SnPbSTe (Pm)

SnPbSTe was derived from Ge2STe (Pm; itself made from GeTe by substitution) by replacing Ge by Pb, then making a 1 + 1 superlattice of Pb and Sn (001) planes (on the ordered crystal's own axes).

Method
We optimised the atoms and lattice with plane-wave PBE in VASP, keeping the symmetry. We then ran r2SCAN (VASP) and the hybrid HSE06 (PySCF) on the result. For comparison we relaxed it with the machine-learned potential MACE-MPA-0.

Computing times, on virtual CPUs of a shared server
Method | k-points | One run
PBE (VASP) | 7×6×5 | not given
r2SCAN (VASP) | 7×6×5 | not given
HSE06 (PySCF) | 4×4×3 | 20 min on 1 CPU
G0W0@LDA (ABINIT) | 3×3×2 | not given
MACE-MPA-0 | n/a | under 1 s on 1 CPU
One run is the wall time to compute the 4-atom cell from scratch, at fixed geometry with those k-points, plus any analysis of its bands, orbitals and charges, which differs between methods.

The HSE06 k-mesh misses a band edge, which was reached by a step of 0.20 eV along the PBE bands. Spin-orbit coupling is left out of the properties listed below, though the crystal holds Pb and Te. The formation energy's elemental references include the S8 molecule. In PBE, the conduction edge lies off the points of symmetry and was only roughly located, which at times puts the electron mass 10% or more off.

Properties
Band gap (eV): PBE gives 0.45, r2SCAN gives 0.56, HSE06 gives 0.83
Formation energy (eV/atom): PBE gives −0.356, MACE-MPA-0 gives −0.383
Volume per atom (Å³): PBE gives 32.53, MACE-MPA-0 gives 32.49
Bulk modulus (GPa): MACE-MPA-0 gives 24
Harmonic-mean electron mass (m_e): PBE gives 0.371, r2SCAN gives 0.322

In PBE the gap is nearly direct; the valence edge is mainly Te p and Sn s.

Stability
The polar vibrations of monochalcogenides of Ge, Sn or Pb are sensitive to the pseudopotential, the basis and, with a narrow gap or none, the k-mesh. Under one functional, two programs can differ on them by tens of cm⁻¹, and even on whether the cell is stable, so a difference between methods needn't come from the functional. At 0 K, PBE finds no imaginary vibration at the zone centre.

Structure
Monoclinic, Pm (No. 6), with a = 4.689 Å, b = 4.352 Å, c = 6.384 Å, β = 92.6°
S 1b (0.592, 1/2, 0.969)
Sn 1a (0.950, 0, 0.986)
Pb 1b (0.523, 1/2, 0.531)
Te 1a (0.019, 0, 0.472)

Sn has 2 S at 2.75 and 2 Te at 3.10 to 3.31 Å.